Tetragonal Sc8As3PSb4 from first principles

Sc8As3PSb4 was modelled from Sc2AsSb (P4/mmm) by replacing 25% of the As by P in an ordered pattern.

Our DFT code relaxed the cell in r2SCAN, with our DFT code's soft PAW datasets, plane waves to 500 eV, Gaussian smearing of 0.1 eV. A copy was also relaxed with the hybrid HSE06 (our DFT code) and PBEsol (our DFT code).

Computing times, on virtual CPUs of a shared AMD EPYC server
Method | k-points | One run
r2SCAN (our DFT code) | 6×6×6 | 2.2 min on 1 CPU
r2SCAN (VASP) | 6×6×6 | not given
PBEsol (our DFT code) | 6×6×6 | 82 s on 1 CPU
mBEEF (VASP) | 6×6×6 | not given
r2SCAN+SOC (our DFT code) | 6×6×6 | 90 s on 4 CPUs
HSE06 (our DFT code) | 6×6×6 | 76 s on 16 CPUs
One run is the wall time to compute the 16-atom cell from scratch, at fixed geometry with those k-points, plus any analysis of its bands, orbitals and charges, which differs between methods.

The formation energy's elemental references include orthorhombic P. HSE06 tends to make a metal's bands too wide and its moments too large, so a GGA is often nearer to measurement. The density of states is a broadened average over interpolated bands, and can be 20% or more from the value at the Fermi level itself. The k-mesh alone can make changes of about 3% in the density of states, so its trend here is hardly resolved.

The crystal is tetragonal (I4/mmm). Its primitive cell in POSCAR format:
Sc8As3PSb4
1.0
0 8.0223 0
-8.0223 0 0
4.0111 4.0111 5.6789
Sc P As Sb
8 1 3 4
Direct
0.0026 0.9974 0
0.0026 0.5026 0
0.4974 0.9974 0
0.4974 0.5026 0
0.0038 0.9962 0.4924
0 0.5 0.5
0.5 0 0.5
0.4962 0.5038 0.5076
0.25 0.75 0
0.25 0.25 0
0.75 0.75 0
0.75 0.25 0
0.75 0.25 0.5
0.75 0.75 0.5
0.25 0.25 0.5
0.25 0.75 0.5

At 0 K, PBEsol finds no imaginary vibration at the zone centre.

Property | Method and value
Formation energy (eV/atom) | r2SCAN gives −1.307, HSE06 gives −1.305, PBEsol gives −1.142
Volume per atom (Å³) | r2SCAN gives 22.84, HSE06 gives 22.70, PBEsol gives 22.00
Bulk modulus (GPa) | PBEsol gives 81
Density of states within 0.4 eV of E_F (states/eV per atom) | r2SCAN gives 0.14, HSE06 gives 0.10, PBEsol gives 0.17

It has no band gap in r2SCAN, and the states at the Fermi level are mainly Sc d. It has none in HSE06 either.